Relaxed structures: In4Ga2Se5S

Hydrostatic pressure was applied to In4Ga2Se5S. The atoms and the lattice relaxed at each pressure.

In4Ga2Se5S (P3m1), relaxed in HSE06+D3 (VASP):
{"group": "P3m1", "cell": {"a": 3.905, "c": 25.214}, "sites": [["Ga", "1a", 0, 0, 0.3306], ["Ga", "1b", "1/3", "2/3", 0.1107], ["In", "1a", 0, 0, 0.4346], ["In", "1b", "1/3", "2/3", 0.0064], ["In", "1c", "2/3", "1/3", 0.6702], ["In", "1c", "2/3", "1/3", 0.7805], ["S", "1a", 0, 0, 0.9617], ["Se", "1a", 0, 0, 0.1541], ["Se", "1b", "1/3", "2/3", 0.6179], ["Se", "1b", "1/3", "2/3", 0.8326], ["Se", "1c", "2/3", "1/3", 0.2871], ["Se", "1c", "2/3", "1/3", 0.4866]]}

In4Ga2Se5S (P3m1), at 2 GPa, relaxed in HSE06+D3 (VASP):
{"group": "P3m1", "cell": {"a": 3.854, "c": 24.05}, "sites": [["Ga", "1a", 0, 0, 0.3281], ["Ga", "1b", "1/3", "2/3", 0.1131], ["In", "1a", 0, 0, 0.4361], ["In", "1b", "1/3", "2/3", 0.0048], ["In", "1c", "2/3", "1/3", 0.6682], ["In", "1c", "2/3", "1/3", 0.7826], ["S", "1a", 0, 0, 0.9573], ["Se", "1a", 0, 0, 0.1587], ["Se", "1b", "1/3", "2/3", 0.6128], ["Se", "1b", "1/3", "2/3", 0.8377], ["Se", "1c", "2/3", "1/3", 0.2823], ["Se", "1c", "2/3", "1/3", 0.4912]]}

In4Ga2Se5S (P3m1), at 2 GPa, relaxed in rev-vdW-DF2 (VASP):
{"group": "P3m1", "cell": {"a": 3.884, "c": 23.862}, "sites": [["Ga", "1a", 0, 0, 0.3273], ["Ga", "1b", "1/3", "2/3", 0.1139], ["In", "1a", 0, 0, 0.4365], ["In", "1b", "1/3", "2/3", 0.0044], ["In", "1c", "2/3", "1/3", 0.6676], ["In", "1c", "2/3", "1/3", 0.7834], ["S", "1a", 0, 0, 0.9551], ["Se", "1a", 0, 0, 0.161], ["Se", "1b", "1/3", "2/3", 0.6101], ["Se", "1b", "1/3", "2/3", 0.8404], ["Se", "1c", "2/3", "1/3", 0.2799], ["Se", "1c", "2/3", "1/3", 0.4935]]}

In4Ga2Se5S (P3m1), at 2 GPa, relaxed in r2SCAN+D3(BJ) (VASP):
{"group": "P3m1", "cell": {"a": 3.856, "c": 23.957}, "sites": [["Ga", "1a", 0, 0, 0.3275], ["Ga", "1b", "1/3", "2/3", 0.1135], ["In", "1a", 0, 0, 0.4355], ["In", "1b", "1/3", "2/3", 0.0053], ["In", "1c", "2/3", "1/3", 0.6682], ["In", "1c", "2/3", "1/3", 0.783], ["S", "1a", 0, 0, 0.957], ["Se", "1a", 0, 0, 0.1594], ["Se", "1b", "1/3", "2/3", 0.6121], ["Se", "1b", "1/3", "2/3", 0.8388], ["Se", "1c", "2/3", "1/3", 0.2815], ["Se", "1c", "2/3", "1/3", 0.4913]]}

In4Ga2Se5S (P3m1), at 4 GPa, relaxed in HSE06+D3 (VASP):
{"group": "P3m1", "cell": {"a": 3.814, "c": 23.517}, "sites": [["Ga", "1a", 0, 0, 0.327], ["Ga", "1b", "1/3", "2/3", 0.1141], ["In", "1a", 0, 0, 0.4365], ["In", "1b", "1/3", "2/3", 0.0044], ["In", "1c", "2/3", "1/3", 0.6675], ["In", "1c", "2/3", "1/3", 0.7835], ["S", "1a", 0, 0, 0.9553], ["Se", "1a", 0, 0, 0.161], ["Se", "1b", "1/3", "2/3", 0.6104], ["Se", "1b", "1/3", "2/3", 0.8402], ["Se", "1c", "2/3", "1/3", 0.28], ["Se", "1c", "2/3", "1/3", 0.4933]]}

In4Ga2Se5S (P3m1), at 4 GPa, relaxed in rev-vdW-DF2 (VASP):
{"group": "P3m1", "cell": {"a": 3.836, "c": 23.437}, "sites": [["Ga", "1a", 0, 0, 0.3266], ["Ga", "1b", "1/3", "2/3", 0.1146], ["In", "1a", 0, 0, 0.4366], ["In", "1b", "1/3", "2/3", 0.0043], ["In", "1c", "2/3", "1/3", 0.6672], ["In", "1c", "2/3", "1/3", 0.784], ["S", "1a", 0, 0, 0.9534], ["Se", "1a", 0, 0, 0.1628], ["Se", "1b", "1/3", "2/3", 0.6081], ["Se", "1b", "1/3", "2/3", 0.8424], ["Se", "1c", "2/3", "1/3", 0.278], ["Se", "1c", "2/3", "1/3", 0.4952]]}

In4Ga2Se5S (P3m1), at 4 GPa, relaxed in r2SCAN+D3(BJ) (VASP):
{"group": "P3m1", "cell": {"a": 3.814, "c": 23.518}, "sites": [["Ga", "1a", 0, 0, 0.3269], ["Ga", "1b", "1/3", "2/3", 0.1143], ["In", "1a", 0, 0, 0.4359], ["In", "1b", "1/3", "2/3", 0.0049], ["In", "1c", "2/3", "1/3", 0.6676], ["In", "1c", "2/3", "1/3", 0.7835], ["S", "1a", 0, 0, 0.9552], ["Se", "1a", 0, 0, 0.1611], ["Se", "1b", "1/3", "2/3", 0.6099], ["Se", "1b", "1/3", "2/3", 0.8407], ["Se", "1c", "2/3", "1/3", 0.2798], ["Se", "1c", "2/3", "1/3", 0.4932]]}

In4Ga2Se5S (P3m1), at 6 GPa, relaxed in HSE06+D3 (VASP):
{"group": "P3m1", "cell": {"a": 3.776, "c": 23.179}, "sites": [["Ga", "1a", 0, 0, 0.3265], ["Ga", "1b", "1/3", "2/3", 0.1147], ["In", "1a", 0, 0, 0.4367], ["In", "1b", "1/3", "2/3", 0.0043], ["In", "1c", "2/3", "1/3", 0.6671], ["In", "1c", "2/3", "1/3", 0.7838], ["S", "1a", 0, 0, 0.9538], ["Se", "1a", 0, 0, 0.1624], ["Se", "1b", "1/3", "2/3", 0.6086], ["Se", "1b", "1/3", "2/3", 0.8419], ["Se", "1c", "2/3", "1/3", 0.2785], ["Se", "1c", "2/3", "1/3", 0.4948]]}

In4Ga2Se5S (P3m1), at 6 GPa, relaxed in rev-vdW-DF2 (VASP):
{"group": "P3m1", "cell": {"a": 3.794, "c": 23.149}, "sites": [["Ga", "1a", 0, 0, 0.3262], ["Ga", "1b", "1/3", "2/3", 0.115], ["In", "1a", 0, 0, 0.4367], ["In", "1b", "1/3", "2/3", 0.0043], ["In", "1c", "2/3", "1/3", 0.667], ["In", "1c", "2/3", "1/3", 0.7841], ["S", "1a", 0, 0, 0.9521], ["Se", "1a", 0, 0, 0.164], ["Se", "1b", "1/3", "2/3", 0.6067], ["Se", "1b", "1/3", "2/3", 0.8438], ["Se", "1c", "2/3", "1/3", 0.2768], ["Se", "1c", "2/3", "1/3", 0.4965]]}

In4Ga2Se5S (P3m1), at 6 GPa, relaxed in r2SCAN+D3(BJ) (VASP):
{"group": "P3m1", "cell": {"a": 3.777, "c": 23.198}, "sites": [["Ga", "1a", 0, 0, 0.3262], ["Ga", "1b", "1/3", "2/3", 0.1149], ["In", "1a", 0, 0, 0.4359], ["In", "1b", "1/3", "2/3", 0.0049], ["In", "1c", "2/3", "1/3", 0.6674], ["In", "1c", "2/3", "1/3", 0.7838], ["S", "1a", 0, 0, 0.954], ["Se", "1a", 0, 0, 0.1625], ["Se", "1b", "1/3", "2/3", 0.6085], ["Se", "1b", "1/3", "2/3", 0.8422], ["Se", "1c", "2/3", "1/3", 0.2783], ["Se", "1c", "2/3", "1/3", 0.4944]]}

In4Ga2Se5S (P3m1), at 8 GPa, relaxed in HSE06+D3 (VASP):
{"group": "P3m1", "cell": {"a": 3.741, "c": 22.932}, "sites": [["Ga", "1a", 0, 0, 0.3261], ["Ga", "1b", "1/3", "2/3", 0.1151], ["In", "1a", 0, 0, 0.4367], ["In", "1b", "1/3", "2/3", 0.0042], ["In", "1c", "2/3", "1/3", 0.667], ["In", "1c", "2/3", "1/3", 0.784], ["S", "1a", 0, 0, 0.9527], ["Se", "1a", 0, 0, 0.1635], ["Se", "1b", "1/3", "2/3", 0.6074], ["Se", "1b", "1/3", "2/3", 0.8431], ["Se", "1c", "2/3", "1/3", 0.2774], ["Se", "1c", "2/3", "1/3", 0.4959]]}

In4Ga2Se5S (P3m1), at 8 GPa, relaxed in rev-vdW-DF2 (VASP):
{"group": "P3m1", "cell": {"a": 3.754, "c": 22.939}, "sites": [["Ga", "1a", 0, 0, 0.326], ["Ga", "1b", "1/3", "2/3", 0.1152], ["In", "1a", 0, 0, 0.4366], ["In", "1b", "1/3", "2/3", 0.0044], ["In", "1c", "2/3", "1/3", 0.667], ["In", "1c", "2/3", "1/3", 0.7842], ["S", "1a", 0, 0, 0.9511], ["Se", "1a", 0, 0, 0.1648], ["Se", "1b", "1/3", "2/3", 0.6056], ["Se", "1b", "1/3", "2/3", 0.8448], ["Se", "1c", "2/3", "1/3", 0.2758], ["Se", "1c", "2/3", "1/3", 0.4974]]}

In4Ga2Se5S (P3m1), at 8 GPa, relaxed in r2SCAN+D3(BJ) (VASP):
{"group": "P3m1", "cell": {"a": 3.742, "c": 22.969}, "sites": [["Ga", "1a", 0, 0, 0.3261], ["Ga", "1b", "1/3", "2/3", 0.1151], ["In", "1a", 0, 0, 0.436], ["In", "1b", "1/3", "2/3", 0.0049], ["In", "1c", "2/3", "1/3", 0.6672], ["In", "1c", "2/3", "1/3", 0.784], ["S", "1a", 0, 0, 0.953], ["Se", "1a", 0, 0, 0.1634], ["Se", "1b", "1/3", "2/3", 0.6073], ["Se", "1b", "1/3", "2/3", 0.8433], ["Se", "1c", "2/3", "1/3", 0.2774], ["Se", "1c", "2/3", "1/3", 0.4955]]}
